Computed properties of Zr3IrCo2 (P-3m1)

Zr3IrCo2 was derived from Ti3IrCo2 (P-3m1) by replacing Ti by Zr. Under PBEsol, the cell relaxed in another spin state than its last run found. The relaxed state has a net moment of 1.5 μB per cell, against 3.7, and lies 0.075 eV per cell lower. The last PBEsol run on this cell left a force of 0.06 eV/Å, so it isn't at rest in the electronic state that this run found.

PBEsol: plane-wave DFT (VASP), gave the structure
SevenNet-l3i5: machine-learned potential, relaxed for itself
r2SCAN: meta-GGA DFT (VASP), at the PBEsol geometry

Computing times, on virtual CPUs of a shared AMD EPYC server
Method | k-points | One run
PBEsol (VASP) | 9×9×3 | not given
r2SCAN (VASP) | 9×9×3 | not given
OFR2 (VASP) | 9×9×3 | not given
SevenNet-l3i5 | n/a | under 1 s on 1 CPU
PBEsol+DMFT (w2dynamics) | 8×8×4 | 10 min on 16 CPUs
One run is the wall time to compute the 12-atom cell from scratch, at fixed geometry with those k-points, plus any analysis of its bands, orbitals and charges, which differs between methods. DMFT's k-points and times are for primitive cells, which can have fewer atoms, and one run covers its bands and all the iterations of its loop.

The density of states is a broadened average over interpolated bands, and can be 20% or more from the value at the Fermi level itself. Bulk Zr3IrCo2 was computed with parallel spins. At its relaxed geometry under PBEsol, one antiparallel start ends about 15 meV per magnetic atom lower, so the moment, gap and stability given are not the ground state's.

The crystal is trigonal (P-3m1). Its primitive cell in POSCAR format:
Zr3IrCo2
1.0
3.9143 2.2599 0
-3.9143 2.2599 0
0 0 11.0501
Zr Co Ir
6 4 2
Direct
0 0 0.2429
0 0 0.7571
0.3333 0.6667 0.0782
0.6667 0.3333 0.9218
0.3333 0.6667 0.585
0.6667 0.3333 0.415
0 0 0
0 0 0.5
0.3333 0.6667 0.8354
0.6667 0.3333 0.1646
0.3333 0.6667 0.3326
0.6667 0.3333 0.6674

Method | Formation energy (eV/atom) | Spin moment per atom (μB) | Volume per atom (Å³) | Density of states within 0.4 eV of E_F (states/eV per atom)
PBEsol | −0.483 | 0.31 | 16.29 | 0.97
SevenNet-l3i5 | −0.492 | n/a | 17.05 | n/a
r2SCAN | n/a | 0.46 | n/a | 0.54

It has no band gap in PBEsol, and the states at the Fermi level are mainly Co d and Zr d. With 12×12×4 k-points in place of 9×9×3, PBEsol gives a spin moment per atom of 0.28 μB. Dynamical mean-field theory (PBEsol+DMFT in w2dynamics; U = 7.3 eV and J = 0.88 eV on Co d) describes the paramagnet at 600 K. Such results depend on U and J. The paramagnet is a metal whose quasiparticles are damped, so its mass enhancement is rough. It has a mass enhancement of 1.8 and unscreened d moments of up to 0.8 μB.

At 0 K, SevenNet-l3i5 finds it unstable, with imaginary vibration at the zone centre (down to 56i cm⁻¹).